Relaxed structures: Pt2SSe2Te

One point defect at a time was put into Pt2SSe2Te: Se vacancy (site 1 of 4); Se vacancy (site 4 of 4); Se interstitial. The perfect cell has 24 atoms. Its lattice was held, and the atoms relaxed.

Pt2SSe2Te (Pm), relaxed in r2SCAN+D3(BJ):
{"group": "Pm", "cell": {"a": 5.229, "b": 3.764, "c": 13.033, "beta": 90.12}, "sites": [["Pt", "1a", 0.0005, 0, 0.9923], ["Pt", "1a", 0.9985, 0, 0.5002], ["Pt", "1b", 0.9894, 0.5, 0.7577], ["Pt", "1b", 0.9961, 0.5, 0.2502], ["S", "1a", 0.7509, 0, 0.8341], ["S", "1b", 0.2198, 0.5, 0.9147], ["Se", "1a", 0.7398, 0, 0.3335], ["Se", "1b", 0.2384, 0.5, 0.416], ["Se", "1b", 0.76, 0.5, 0.5865], ["Se", "1b", 0.7645, 0.5, 0.0786], ["Te", "1a", 0.2686, 0, 0.6728], ["Te", "1a", 0.2735, 0, 0.1634]]}

Pt2SSe2Te (Pm), relaxed in rVV10:
{"group": "Pm", "cell": {"a": 5.22, "b": 3.855, "c": 13.331, "beta": 90.04}, "sites": [["Pt", "1a", 0.9998, 0, 0.9918], ["Pt", "1a", 0.9999, 0, 0.5004], ["Pt", "1b", 0.9897, 0.5, 0.7582], ["Pt", "1b", 0.9951, 0.5, 0.2501], ["S", "1a", 0.7464, 0, 0.8339], ["S", "1b", 0.2245, 0.5, 0.9147], ["Se", "1a", 0.7349, 0, 0.3341], ["Se", "1b", 0.2448, 0.5, 0.4157], ["Se", "1b", 0.7559, 0.5, 0.5869], ["Se", "1b", 0.7581, 0.5, 0.0783], ["Te", "1a", 0.2742, 0, 0.6732], ["Te", "1a", 0.2769, 0, 0.1629]]}

A neutral Se vacancy (site 1 of 4) in Pt2SSe2Te (Pm), 24-atom cell, relaxed in r2SCAN+D3(BJ):
23
Lattice="-5.229 3.7641 -0.0057 5.229 3.7641 0.0057 -0.0129 3.7641 -13.0325" pbc="T T T"
Pt -0.005 3.754 -12.921
Pt -0.005 7.538 -12.921
S 1.18 9.41 -11.955
S 1.139 5.646 -11.912
S 3.954 7.482 -10.826
S -1.274 7.574 -10.831
Pt -0.057 5.646 -9.867
Pt 0.022 9.41 -9.868
Te 1.396 3.766 -8.721
Te 1.396 7.526 -8.721
Se -1.249 5.646 -7.639
Pt -0.005 3.759 -6.517
Pt -0.005 7.533 -6.517
Se -4.057 5.646 -5.47
Se 1.284 5.646 -5.398
Se -1.398 3.737 -4.397
Se -1.398 7.556 -4.397
Pt -0.061 1.882 -3.27
Pt -0.043 5.646 -3.299
Te -3.833 3.77 -2.152
Te 1.396 3.758 -2.147
Se -1.249 1.882 -0.984
Se -1.24 5.646 -1.049

A neutral Se vacancy (site 1 of 4) in Pt2SSe2Te (Pm), 24-atom cell, relaxed in rVV10:
23
Lattice="-5.2196 3.8554 -0.0022 5.2196 3.8554 0.0022 -0.0038 3.8554 -13.3313" pbc="T T T"
Pt 0.001 3.846 -13.211
Pt 0.001 7.72 -13.211
S 1.169 5.783 -12.181
S 1.215 9.639 -12.244
S 3.932 7.663 -11.077
S -1.288 7.759 -11.079
Pt -0.051 5.783 -10.099
Pt 0.019 9.639 -10.098
Te 1.42 3.85 -8.93
Te 1.42 7.716 -8.93
Se -1.256 5.783 -7.813
Pt 0.004 3.846 -6.672
Pt 0.004 7.72 -6.672
Se -4.02 5.783 -5.599
Se 1.325 5.783 -5.501
Se -1.418 3.822 -4.508
Se -1.418 7.744 -4.508
Pt -0.043 5.783 -3.368
Pt -0.062 1.928 -3.345
Te 1.414 3.843 -2.187
Te -3.806 3.868 -2.189
Se -1.272 5.783 -1.072
Se -1.283 1.928 -0.994

A neutral Se vacancy (site 4 of 4) in Pt2SSe2Te (Pm), 24-atom cell, relaxed in r2SCAN+D3(BJ):
23
Lattice="-5.229 3.7641 -0.0057 5.229 3.7641 0.0057 -0.0129 3.7641 -13.0325" pbc="T T T"
Pt -0.006 3.791 -12.917
Pt -0.006 7.501 -12.917
S 1.052 5.646 -11.964
S 1.118 9.41 -11.936
S -1.355 7.502 -10.909
S 3.874 7.554 -10.904
Pt -0.11 5.646 -9.884
Pt -0.094 9.41 -9.921
Te 1.365 3.77 -8.796
Te 1.365 7.522 -8.796
Se 3.968 5.646 -7.658
Se -1.274 5.646 -7.59
Pt 0.006 3.754 -6.509
Pt 0.006 7.539 -6.509
Se -3.925 5.646 -5.481
Se 1.257 5.646 -5.405
Se -1.307 3.718 -4.306
Se -1.307 7.574 -4.306
Pt 0.073 1.882 -3.257
Pt -0.006 5.646 -3.246
Te -3.796 3.771 -2.084
Te 1.433 3.757 -2.078
Se -1.234 5.646 -1.029

A neutral Se vacancy (site 4 of 4) in Pt2SSe2Te (Pm), 24-atom cell, relaxed in rVV10:
23
Lattice="-5.2196 3.8554 -0.0022 5.2196 3.8554 0.0022 -0.0038 3.8554 -13.3313" pbc="T T T"
Pt 0.003 3.889 -13.204
Pt 0.003 7.678 -13.204
S 1.077 5.783 -12.247
S 1.155 9.639 -12.195
S -1.369 7.68 -11.16
S 3.85 7.742 -11.158
Pt -0.087 9.639 -10.151
Pt -0.104 5.783 -10.117
Te 1.395 3.868 -9.001
Te 1.395 7.699 -9.001
Se -1.294 5.783 -7.758
Se 3.938 5.783 -7.846
Pt 0.016 3.845 -6.661
Pt 0.016 7.721 -6.661
Se -3.877 5.783 -5.62
Se 1.292 5.783 -5.52
Se -1.327 3.808 -4.413
Se -1.327 7.758 -4.413
Pt 0.058 1.928 -3.331
Pt -0.01 5.783 -3.317
Te 1.441 3.838 -2.122
Te -3.778 3.873 -2.124
Se -1.253 5.783 -1.041

A neutral Se interstitial in Pt2SSe2Te (Pm), 24-atom cell, relaxed in r2SCAN+D3(BJ):
25
Lattice="-5.229 3.7641 -0.0057 5.229 3.7641 0.0057 -0.0129 3.7641 -13.0325" pbc="T T T"
Pt -0.067 7.528 -12.928
S 3.156 7.528 -12.206
S 0.975 5.577 -11.887
S 0.975 9.48 -11.887
S -1.336 7.528 -10.789
Se 3.707 7.528 -10.189
Pt -0.054 5.689 -9.752
Pt -0.054 9.368 -9.752
Te 1.48 3.764 -8.733
Te 1.377 7.528 -8.559
Se 4.003 5.627 -7.499
Se -1.226 5.665 -7.504
Pt 0.089 3.764 -6.482
Pt -0.007 7.528 -6.381
Se -3.865 5.641 -5.425
Se 1.364 5.652 -5.419
Se -1.256 3.764 -4.354
Se -1.315 7.528 -4.193
Pt 0.115 1.904 -3.283
Pt 0.115 5.624 -3.283
Te -3.617 3.764 -2.2
Te 1.515 3.764 -2.081
Se -1.166 1.952 -1.178
Se -1.166 5.576 -1.178
Pt -0.001 7.528 -0.112

A neutral Se interstitial in Pt2SSe2Te (Pm), 24-atom cell, relaxed in rVV10:
25
Lattice="-5.2196 3.8554 -0.0022 5.2196 3.8554 0.0022 -0.0038 3.8554 -13.3313" pbc="T T T"
Pt -0.059 7.711 -13.219
S 3.141 7.711 -12.502
S 1.007 5.712 -12.152
S 1.007 9.71 -12.152
S -1.346 7.711 -11.031
Se 3.697 7.711 -10.437
Pt -0.043 5.83 -9.979
Pt -0.043 9.592 -9.979
Te 1.515 3.855 -8.933
Te 1.402 7.711 -8.746
Se -1.245 5.802 -7.677
Se 3.975 5.764 -7.675
Pt 0.098 3.855 -6.632
Pt 0.001 7.711 -6.522
Se -3.827 5.778 -5.537
Se 1.393 5.788 -5.535
Se -1.286 3.855 -4.465
Se -1.342 7.711 -4.3
Pt 0.106 1.949 -3.36
Pt 0.106 5.762 -3.36
Te -3.591 3.855 -2.25
Te 1.53 3.855 -2.146
Se -1.185 2.002 -1.199
Se -1.185 5.708 -1.199
Pt 0.023 7.711 -0.104
